Relaxed structures: RbTlO

Films of RbTlO with (100) faces were cut to different thicknesses. Each has the bulk's composition, and bare surfaces. Indices refer to the conventional cell of the ordered crystal (P4/nmm). The in-plane lattice was held at the bulk's, and all atoms relaxed.

The (100) surface of RbTlO (P4/nmm), 5.1 Å film, relaxed in PBEsol (GPAW):
6
Lattice="5.0766 0 0 0 7.1747 0 0 0 15.5378" pbc="T T F"
Rb 2.538 0.074 6.36
O 0 1.076 6.669
Tl 0 3.118 6.897
Tl 2.538 4.056 8.641
O 2.538 6.099 8.869
Rb 0 7.101 9.177

The (100) surface of RbTlO (P4/nmm), 7.6 Å film, relaxed in PBEsol (GPAW):
9
Lattice="5.0766 0 0 0 7.1747 0 0 0 18.0756" pbc="T T F"
Rb 2.538 0.089 6.461
O 0 1.176 6.63
Tl 0 3.178 7.088
Tl 2.538 4.021 9.038
O 2.538 6.09 9.038
Rb 0 6.931 9.038
Tl 0 3.178 10.988
O 0 1.176 11.446
Rb 2.538 0.089 11.615

The (100) surface of RbTlO (P4/nmm), 10.2 Å film, relaxed in PBEsol (GPAW):
12
Lattice="5.0766 0 0 0 7.1747 0 0 0 20.6134" pbc="T T F"
Rb 2.538 7.143 6.51
O 0 1.051 6.758
Tl 0 3.017 7.355
O 2.538 5.973 9.015
Tl 2.538 3.914 9.224
Rb 0 6.836 9.185
Rb 2.538 0.339 11.429
Tl 0 3.26 11.389
O 0 1.202 11.599
Tl 2.538 4.158 13.258
O 2.538 6.124 13.855
Rb 0 0.032 14.103

The (100) surface of RbTlO (P4/nmm), 12.7 Å film, relaxed in PBEsol (GPAW):
15
Lattice="5.0766 0 0 0 7.1747 0 0 0 23.1512" pbc="T T F"
Rb 2.538 0.06 6.576
O 0 1.156 6.8
Tl 0 3.113 7.428
O 2.538 6.049 9.088
Rb 0 6.935 9.211
Tl 2.538 3.993 9.33
Rb 2.538 0.261 11.576
O 0 1.256 11.576
Tl 0 3.321 11.576
Tl 2.538 3.993 13.821
Rb 0 6.935 13.94
O 2.538 6.049 14.063
Tl 0 3.113 15.724
O 0 1.156 16.351
Rb 2.538 0.06 16.575
